Relaxed structures: BeCdSSe

In BeCdSSe, one S atom in 7 was replaced by N or Sb. All runs used one cell of 28 atoms, in which the atoms and the lattice relaxed.

BeCdSSe (R3m), relaxed in LDA (Quantum ESPRESSO):
{"group": "R3m", "cell": {"a": 3.817, "c": 19.053}, "sites": [["Be", "3a", 0, 0, 0.0036], ["Cd", "3a", 0, 0, 0.5007], ["S", "3a", 0, 0, 0.1104], ["Se", "3a", 0, 0, 0.6353]]}

N substituting for S in BeCdSSe (R3m), 1 in 7, relaxed in LDA (Quantum ESPRESSO):
{"group": "R3", "cell": {"a": 9.982, "c": 18.834}, "sites": [["Be", "3a", 0, 0, 0.0231], ["Be", "9b", 0.0478, 0.2393, 0.6698], ["Be", "9b", 0.1427, 0.7122, 0.0032], ["Cd", "3a", 0, 0, 0.5013], ["Cd", "9b", 0.0413, 0.2058, 0.1601], ["Cd", "9b", 0.1446, 0.7161, 0.5027], ["N", "3a", 0, 0, 0.1069], ["S", "9b", 0.049, 0.2427, 0.7777], ["S", "9b", 0.1436, 0.7185, 0.1111], ["Se", "3a", 0, 0, 0.6363], ["Se", "9b", 0.0465, 0.2363, 0.2982], ["Se", "9b", 0.1439, 0.7137, 0.6381]]}

Sb substituting for S in BeCdSSe (R3m), 1 in 7, spin-polarized, relaxed in LDA (Quantum ESPRESSO):
{"group": "R3", "cell": {"a": 10.117, "c": 19.431}, "sites": [["Be", "3a", 0, 0, 0.9893], ["Be", "9b", 0.0484, 0.238, 0.6718], ["Be", "9b", 0.1441, 0.7166, 0.0042], ["Cd", "3a", 0, 0, 0.5021], ["Cd", "9b", 0.0472, 0.2493, 0.1741], ["Cd", "9b", 0.1374, 0.7138, 0.4984], ["S", "9b", 0.0465, 0.2348, 0.7769], ["S", "9b", 0.1477, 0.7181, 0.1096], ["Sb", "3a", 0, 0, 0.1084], ["Se", "3a", 0, 0, 0.6352], ["Se", "9b", 0.0492, 0.2415, 0.3055], ["Se", "9b", 0.1399, 0.7148, 0.6311]]}
